Computed properties of Ti4Ir2Ru (P-1)

Ti4Ir2Ru was built from Ti4Co3 (R-3) by replacing Co by Ir, then replacing 33.3% of the Ir by Ru in an ordered pattern.

How was it computed?
Structure relaxed by r2SCAN in our DFT code. Also run on that structure: the hybrid HSE06 (our DFT code). Relaxed separately: PBEsol (our DFT code).

Computing times, on virtual CPUs of a shared AMD EPYC server
Method | k-points | One run
r2SCAN (our DFT code) | 7×7×7 | 2.8 min on 4 CPUs
r2SCAN (VASP) | 7×7×7 | not given
PBEsol (our DFT code) | 7×7×7 | 2.5 min on 2 CPUs
HSE06 (our DFT code) | 7×7×7 | 3.1 min on 16 CPUs
One run is the wall time to compute the 14-atom cell from scratch, at fixed geometry with those k-points, plus any analysis of its bands, orbitals and charges, which differs between methods.

HSE06 tends to make a metal's bands too wide and its moments too large, so a GGA is often nearer to measurement. The density of states is a broadened average over interpolated bands, and can be 20% or more from the value at the Fermi level itself. A review of the runs doubts the density of states, as the average over energy may be far from the value at the Fermi level itself, and can even change the other way.

Where are the atoms?
data_Ti4Ir2Ru
_symmetry_space_group_name_H-M 'P-1'
_symmetry_Int_Tables_number 2
_cell_length_a 5.35
_cell_length_b 6.909
_cell_length_c 6.912
_cell_angle_alpha 113.58
_cell_angle_beta 104.93
_cell_angle_gamma 104.95
loop_
_atom_site_label
_atom_site_fract_x
_atom_site_fract_y
_atom_site_fract_z
Ti1 0 0 0
Ti2 0.5 0 0
Ti3 0.3565 0.4284 0.1473
Ti4 0.216 0.8598 0.288
Ti5 0.0752 0.2882 0.428
Ir1 0.8548 0.429 0.141
Ir2 0.2853 0.1429 0.7136
Ru1 0.5762 0.2873 0.4311

What is known of its stability?
At 0 K, the machine-learned potential PET-OMat-S finds no imaginary vibration at the zone centre. Its r2SCAN energy of mixing from Ti4Ir3 and Ti4Ru3 in the R-3 structure is −44 meV/atom.

What does the calculation predict?
Property | Method and value
Formation energy (eV/atom) | r2SCAN gives −0.847, PBEsol gives −0.773
Volume per atom (Å³) | r2SCAN gives 14.76, PBEsol gives 14.47
Density of states within 0.4 eV of E_F (states/eV per atom) | r2SCAN gives 0.60, HSE06 gives 0.35, PBEsol gives 0.66

It has no band gap in r2SCAN, and the states at the Fermi level are mainly Ti d. It has none in HSE06 either.